Relaxed structures: TiCrH

Films of TiCrH with (110) faces were cut to different thicknesses. Each has the bulk's composition, and bare surfaces. Indices refer to the conventional cell of the ordered crystal (Amm2). The in-plane lattice was held at the bulk's, and all atoms relaxed.

TiCrH (Amm2), relaxed in PBEsol (VASP):
{"group": "Amm2", "cell": {"a": 3.995, "b": 3.172, "c": 4.611}, "sites": [["Cr", "2a", 0, 0, 0.711], ["H", "2a", 0, 0, 0.081], ["Ti", "2b", 0.5, 0, 0.208]]}

The (110) surface of TiCrH (Amm2), 5.0 Å film, relaxed in PBEsol (VASP) (doubtful):
12
Lattice="5.1015 0 0 0 4.6106 0 0 0 16.7271" pbc="T T F"
H 3.553 0.244 6.255
H 4.811 1.831 6.41
Ti 2.197 3.534 6.631
Cr 4.392 3.434 6.92
Ti 1.055 1.171 7.749
Cr 3.582 1.314 7.678
Ti 0.16 3.476 8.979
Cr 2.734 3.619 9.049
Cr 1.925 1.128 9.807
Ti 4.12 1.228 10.096
H 1.506 4.136 10.317
H 2.764 2.549 10.472

The (110) surface of TiCrH (Amm2), 6.2 Å film, relaxed in PBEsol (VASP) (doubtful):
15
Lattice="5.1015 0 0 0 4.6106 0 0 0 17.9695" pbc="T T F"
H 4.927 1.937 6.332
Ti 1.917 3.43 6.525
Cr 4.292 3.544 6.857
H 2.925 4.576 7.492
Cr 3.693 1.508 7.64
Ti 1.054 1.281 7.799
H 2.665 1.775 8.985
Cr 2.665 3.543 8.985
Ti 0.115 3.628 8.985
Ti 4.276 1.281 10.17
Cr 1.637 1.508 10.329
H 2.406 4.576 10.478
Cr 1.039 3.544 11.112
Ti 3.414 3.43 11.445
H 0.404 1.937 11.637

The (110) surface of TiCrH (Amm2), 7.5 Å film, relaxed in PBEsol (VASP) (doubtful):
18
Lattice="5.1015 0 0 0 4.6106 0 0 0 19.2119" pbc="T T F"
H 4.863 1.821 6.32
Ti 2.046 3.508 6.542
Cr 4.4 3.506 6.816
H 3.165 4.543 7.47
Cr 3.698 1.511 7.658
Ti 1.059 1.321 7.782
Cr 2.656 3.624 8.923
H 2.645 1.876 8.973
Ti 0.084 3.649 8.98
Ti 4.261 1.344 10.232
H 1.7 4.181 10.239
Cr 1.689 1.318 10.289
Ti 3.286 3.626 11.43
Cr 0.647 3.817 11.554
H 1.18 2.238 11.742
Cr 5.046 1.201 12.395
Ti 2.299 1.202 12.67
H 4.583 4.126 12.892

The (110) surface of TiCrH (Amm2), 8.7 Å film, relaxed in PBEsol (VASP) (doubtful):
21
Lattice="5.1015 0 0 0 4.6106 0 0 0 20.4542" pbc="T T F"
H 4.858 1.841 6.344
Ti 2.004 3.467 6.54
Cr 4.369 3.518 6.832
H 3.082 4.567 7.428
Cr 3.687 1.504 7.678
Ti 1.059 1.308 7.798
Cr 2.654 3.639 8.912
H 2.748 1.915 9.045
Ti 0.079 3.643 8.983
Cr 1.679 1.298 10.227
Ti 4.23 1.348 10.227
H 1.679 4.182 10.227
H 0.611 1.915 11.41
Cr 0.705 3.639 11.543
Ti 3.28 3.643 11.472
Ti 2.3 1.308 12.656
Cr 4.773 1.504 12.777
H 0.277 4.567 13.026
Cr 4.091 3.518 13.622
Ti 1.354 3.467 13.914
H 3.602 1.841 14.11
